Relaxed structures: Sc5Sn3

The amount of Ge in Sc5Sn3 was varied, by putting it in place of one Sn atom in cells of 32 and 16 atoms. In each cell the atoms and the lattice relaxed.

Sc5Sn3 (P63/mcm), relaxed in BEEF-vdW (VASP):
{"group": "P6_3/mcm", "cell": {"a": 8.469, "c": 6.092}, "sites": [["Sc", "4d", "1/3", "2/3", 0], ["Sc", "6g", 0, 0.2353, 0.25], ["Sn", "6g", 0, 0.395, 0.75]]}

Sc5Sn3 (P63/mcm), relaxed in r2SCAN+rVV10 (our DFT code):
{"group": "P6_3/mcm", "cell": {"a": 8.4, "c": 6.067}, "sites": [["Sc", "4d", "1/3", "2/3", 0], ["Sc", "6g", 0, 0.237, 0.25], ["Sn", "6g", 0, 0.3941, 0.75]]}

Sc5Sn3 (P63/mcm), relaxed in HSE06 (our DFT code):
{"group": "P6_3/mcm", "cell": {"a": 8.41, "c": 6.086}, "sites": [["Sc", "4d", "1/3", "2/3", 0], ["Sc", "6g", 0, 0.2363, 0.25], ["Sn", "6g", 0, 0.3943, 0.75]]}

Ge substituting for Sn in Sc5Sn3 (P63/mcm), 8.33% Ge, relaxed in r2SCAN (our DFT code):
{"group": "Amm2", "cell": {"a": 12.162, "b": 14.521, "c": 8.386}, "sites": [["Ge", "2a", 0, 0, 0.6087], ["Sc", "2a", 0, 0, 0.2442], ["Sc", "2b", 0.5, 0, 0.2374], ["Sc", "4c", 0.2476, 0, 0.7616], ["Sc", "4d", 0, 0.1153, 0.8742], ["Sc", "4e", 0.5, 0.1183, 0.8819], ["Sc", "8f", 0.1227, 0.1605, 0.5026], ["Sc", "8f", 0.2487, 0.1184, 0.1178], ["Sc", "8f", 0.3743, 0.1679, 0.5006], ["Sn", "2b", 0.5, 0, 0.6056], ["Sn", "4c", 0.2527, 0, 0.3933], ["Sn", "4d", 0, 0.1967, 0.1945], ["Sn", "4e", 0.5, 0.1971, 0.1977], ["Sn", "8f", 0.2475, 0.1978, 0.8035]]}

Ge substituting for Sn in Sc5Sn3 (P63/mcm), 8.33% Ge, relaxed in PBEsol (our DFT code):
{"group": "Amm2", "cell": {"a": 11.991, "b": 14.398, "c": 8.312}, "sites": [["Ge", "2b", 0.5, 0, 0.6072], ["Sc", "2a", 0, 0, 0.2365], ["Sc", "2b", 0.5, 0, 0.2436], ["Sc", "4c", 0.2525, 0, 0.7623], ["Sc", "4d", 0, 0.118, 0.8823], ["Sc", "4e", 0.5, 0.1149, 0.8744], ["Sc", "8f", 0.1257, 0.168, 0.5008], ["Sc", "8f", 0.2511, 0.118, 0.1174], ["Sc", "8f", 0.3773, 0.1603, 0.5025], ["Sn", "2a", 0, 0, 0.6044], ["Sn", "4c", 0.247, 0, 0.3943], ["Sn", "4d", 0, 0.1975, 0.1984], ["Sn", "4e", 0.5, 0.1973, 0.1947], ["Sn", "8f", 0.2527, 0.1985, 0.8031]]}

Ge substituting for Sn in Sc5Sn3 (P63/mcm), 8.33% Ge, relaxed in BEEF-vdW (VASP):
{"group": "Amm2", "cell": {"a": 12.153, "b": 14.602, "c": 8.428}, "sites": [["Ge", "2b", 0.5, 0, 0.6077], ["Sc", "2a", 0, 0, 0.2354], ["Sc", "2b", 0.5, 0, 0.2426], ["Sc", "4c", 0.2526, 0, 0.7632], ["Sc", "4d", 0, 0.1175, 0.8828], ["Sc", "4e", 0.5, 0.1143, 0.8745], ["Sc", "8f", 0.1257, 0.168, 0.5009], ["Sc", "8f", 0.2511, 0.1175, 0.1168], ["Sc", "8f", 0.3773, 0.16, 0.5027], ["Sn", "2a", 0, 0, 0.6045], ["Sn", "4c", 0.2468, 0, 0.3942], ["Sn", "4d", 0, 0.1975, 0.1984], ["Sn", "4e", 0.5, 0.1972, 0.1946], ["Sn", "8f", 0.2528, 0.1985, 0.8031]]}

Ge substituting for Sn in Sc5Sn3 (P63/mcm), 8.33% Ge, relaxed in r2SCAN+rVV10 (our DFT code):
{"group": "Amm2", "cell": {"a": 12.106, "b": 14.48, "c": 8.362}, "sites": [["Ge", "2a", 0, 0, 0.6084], ["Sc", "2a", 0, 0, 0.244], ["Sc", "2b", 0.5, 0, 0.2372], ["Sc", "4c", 0.2477, 0, 0.7617], ["Sc", "4d", 0, 0.1153, 0.8744], ["Sc", "4e", 0.5, 0.1182, 0.882], ["Sc", "8f", 0.1227, 0.1606, 0.5026], ["Sc", "8f", 0.2488, 0.1183, 0.1177], ["Sc", "8f", 0.3743, 0.1679, 0.5007], ["Sn", "2b", 0.5, 0, 0.6053], ["Sn", "4c", 0.2527, 0, 0.3934], ["Sn", "4d", 0, 0.1968, 0.1946], ["Sn", "4e", 0.5, 0.1972, 0.1979], ["Sn", "8f", 0.2475, 0.198, 0.8034]]}

Ge substituting for Sn in Sc5Sn3 (P63/mcm), 8.33% Ge, relaxed in HSE06 (our DFT code):
{"group": "Amm2", "cell": {"a": 12.143, "b": 14.5, "c": 8.371}, "sites": [["Ge", "2b", 0.5, 0, 0.6081], ["Sc", "2a", 0, 0, 0.2365], ["Sc", "2b", 0.5, 0, 0.2426], ["Sc", "4c", 0.2522, 0, 0.7625], ["Sc", "4d", 0, 0.1179, 0.8823], ["Sc", "4e", 0.5, 0.1151, 0.8745], ["Sc", "8f", 0.1257, 0.1679, 0.5005], ["Sc", "8f", 0.2513, 0.118, 0.1174], ["Sc", "8f", 0.3771, 0.1607, 0.5027], ["Sn", "2a", 0, 0, 0.6051], ["Sn", "4c", 0.2475, 0, 0.3939], ["Sn", "4d", 0, 0.1973, 0.1979], ["Sn", "4e", 0.5, 0.1968, 0.1948], ["Sn", "8f", 0.2524, 0.198, 0.8033]]}

Ge substituting for Sn in Sc5Sn3 (P63/mcm), 16.7% Ge, relaxed in r2SCAN (our DFT code):
16
Lattice="0 0 -6.0673 4.1731 -7.2263 0 -4.1731 -7.2263 0" pbc="T T T"
Sc 0.027 -9.567 -6.047
Sc 0.027 -4.886 -6.047
Sn 1.628 -11.609 -4.55
Sc 3.126 -8.889 -4.55
Sc -2.128 -7.226 -4.55
Ge 0.902 -7.226 -4.55
Sc 3.126 -5.564 -4.55
Sn 1.628 -2.843 -4.55
Sc 0.027 -9.567 -3.053
Sc 0.027 -4.886 -3.053
Sc 0.976 -12.742 -1.517
Sn -1.637 -11.581 -1.517
Sn -0.896 -7.226 -1.517
Sc 2.174 -7.226 -1.517
Sn -1.637 -2.872 -1.517
Sc 0.976 -1.71 -1.517

Ge substituting for Sn in Sc5Sn3 (P63/mcm), 16.7% Ge, relaxed in PBEsol (our DFT code):
16
Lattice="0 0 -5.9819 4.1361 -7.1669 0 -4.1361 -7.1669 0" pbc="T T T"
Sc 0.027 -9.487 -5.962
Sc 0.027 -4.847 -5.962
Sn 1.618 -11.507 -4.486
Sc 3.1 -8.811 -4.486
Sc -2.115 -7.167 -4.486
Ge 0.881 -7.167 -4.486
Sc 3.1 -5.523 -4.486
Sn 1.618 -2.827 -4.486
Sc 0.027 -9.487 -3.011
Sc 0.027 -4.847 -3.011
Sc 0.964 -12.644 -1.495
Sn -1.625 -11.475 -1.495
Sn -0.88 -7.167 -1.495
Sc 2.161 -7.167 -1.495
Sn -1.625 -2.859 -1.495
Sc 0.964 -1.69 -1.495

Ge substituting for Sn in Sc5Sn3 (P63/mcm), 16.7% Ge, relaxed in BEEF-vdW (VASP):
16
Lattice="0 0 -6.0628 4.1924 -7.2681 0 -4.1924 -7.2681 0" pbc="T T T"
Sc 0.029 -9.617 -6.042
Sc 0.029 -4.919 -6.042
Sn 1.639 -11.67 -4.547
Sc 3.143 -8.927 -4.547
Sc -2.152 -7.268 -4.547
Ge 0.896 -7.268 -4.547
Sc 3.143 -5.609 -4.547
Sn 1.639 -2.867 -4.547
Sc 0.029 -9.617 -3.052
Sc 0.029 -4.919 -3.052
Sc 0.973 -12.83 -1.516
Sn -1.646 -11.636 -1.516
Sn -0.893 -7.268 -1.516
Sc 2.198 -7.268 -1.516
Sn -1.646 -2.9 -1.516
Sc 0.973 -1.706 -1.516

Ge substituting for Sn in Sc5Sn3 (P63/mcm), 16.7% Ge, relaxed in r2SCAN+rVV10 (our DFT code):
16
Lattice="0 0 -6.0392 4.1614 -7.2061 0 -4.1614 -7.2061 0" pbc="T T T"
Sc 0.027 -9.541 -6.019
Sc 0.027 -4.872 -6.019
Sn 1.625 -11.575 -4.529
Sc 3.119 -8.864 -4.529
Sc -2.124 -7.206 -4.529
Ge 0.897 -7.206 -4.529
Sc 3.119 -5.549 -4.529
Sn 1.625 -2.837 -4.529
Sc 0.027 -9.541 -3.039
Sc 0.027 -4.872 -3.039
Sc 0.972 -12.709 -1.51
Sn -1.633 -11.546 -1.51
Sn -0.892 -7.206 -1.51
Sc 2.169 -7.206 -1.51
Sn -1.633 -2.866 -1.51
Sc 0.972 -1.704 -1.51

Ge substituting for Sn in Sc5Sn3 (P63/mcm), 16.7% Ge, relaxed in HSE06 (our DFT code):
16
Lattice="0 0 -6.058 4.1658 -7.2176 0 -4.1658 -7.2176 0" pbc="T T T"
Sc 0.026 -9.558 -6.04
Sc 0.026 -4.877 -6.04
Sn 1.629 -11.593 -4.544
Sc 3.124 -8.875 -4.544
Sc -2.138 -7.218 -4.544
Ge 0.895 -7.218 -4.544
Sc 3.124 -5.56 -4.544
Sn 1.629 -2.842 -4.544
Sc 0.026 -9.558 -3.047
Sc 0.026 -4.877 -3.047
Sc 0.972 -12.733 -1.515
Sn -1.636 -11.566 -1.515
Sn -0.888 -7.218 -1.515
Sc 2.179 -7.218 -1.515
Sn -1.636 -2.869 -1.515
Sc 0.972 -1.702 -1.515
